Crystal record: Na2GdSi4 (Ima2)

The starting structure is that of Na2BaSi4 (Ima2), with Ba replaced by Gd.

VASP relaxed the atoms and the lattice in PBE+U, with PBE PAW potentials (Na_pv, Si, Gd), a 520 eV cutoff, Gaussian smearing of 0.1 eV, U = 6 eV on Gd f and 4×4×4 k-points along the computed cell's own vectors. The spins are collinear and spin–orbit coupling is left out, so no moment has an orbital part. An atom's moment is the part within a sphere round it, so the atoms' moments needn't add up to the cell's. In a test, a search of spin orders like the one below ended with antiparallel spins for three in four known antiferromagnets, and with parallel ones for seven in eight ferromagnets.

Computing times, on virtual CPUs of a shared Intel Xeon server
Method | k-points | Work | Runs | Total CPU time
PBE+U (VASP) | 4×4×4 | 1 cell of 28 atoms, relaxed | 5 | 21 h
A total includes any relaxation, mostly from another method's geometry, and further runs for band edges, spin states, other properties or references, whose cells and meshes can differ.

The PBE+U formation energy is against the pure elements, each relaxed by the same method, and has no fitted corrections. In a test on known compounds, such values lay typically 0.05 eV per atom from measured enthalpies, and over 0.18 in one case of ten. It doesn't show whether the crystal is stable against other compounds.

The crystal is orthorhombic (Ima2). Its 28-atom cell in POSCAR format:
Na2GdSi4
1.0
-4.4799 8.5059 4.0459
4.4799 -8.5059 4.0459
4.4799 8.5059 -4.0459
Na Si Gd
8 16 4
Direct
0.4732 0.9732 0.5
0.4732 0.4732 0
0.7817 0.0515 0.815
0.2364 0.5515 0.7698
0.2015 0.5821 0.1194
0.4627 0.0821 0.8806
0.2364 0.9667 0.185
0.7817 0.4667 0.2302
0.1789 0.2873 0.3916
0.4604 0.6886 0.5439
0.1447 0.1886 0.7282
0.1447 0.9165 0.4561
0.5764 0.8108 0.9747
0.2742 0.4873 0.2869
0.7129 0.9717 0.2412
0.8472 0.2024 0.1448
0.2004 0.9873 0.7131
0.7306 0.4717 0.7588
0.0576 0.7024 0.8552
0.5764 0.1017 0.2656
0.8361 0.6017 0.0253
0.4604 0.4165 0.2718
0.8361 0.3108 0.7344
0.8958 0.7873 0.6084
0.9796 0.9796 0
0.847 0.9265 0.4205
0.5061 0.4265 0.5795
0.9796 0.4796 0.5

Spin moments in μB, in the same order of atoms:
PBE+U: 0.00 0.00 0.00 0.00 0.01 0.01 0.00 0.00 −0.01 0.00 0.00 0.00 0.00 0.01 0.00 0.00 0.01 0.00 0.00 0.00 0.00 0.00 0.00 −0.01 6.96 7.00 7.00 6.96

Net spin moment of the 28-atom cell: PBE+U gives 30.11 μB
Formation energy: PBE+U gives −0.074 eV/atom
Volume: PBE+U gives 22.02 Å³ per atom

In PBE+U the state given has parallel spins, and no gap or one of under 0.1 eV. Its spins started with sizes of 7 μB on Gd. The crystal was first relaxed from a start with parallel spins, and two other patterns of signs were then tried at that geometry. The first state is the one given. The nearest other had antiparallel spins that don't cancel, with a net moment of 14.91 μB for this cell, and lay 8 meV per atom of Gd above it. So small a difference leaves the true order open. The relaxation kept the symmetry of the atoms and their starting spins. Any distortions of under 0.02 Å were then averaged out.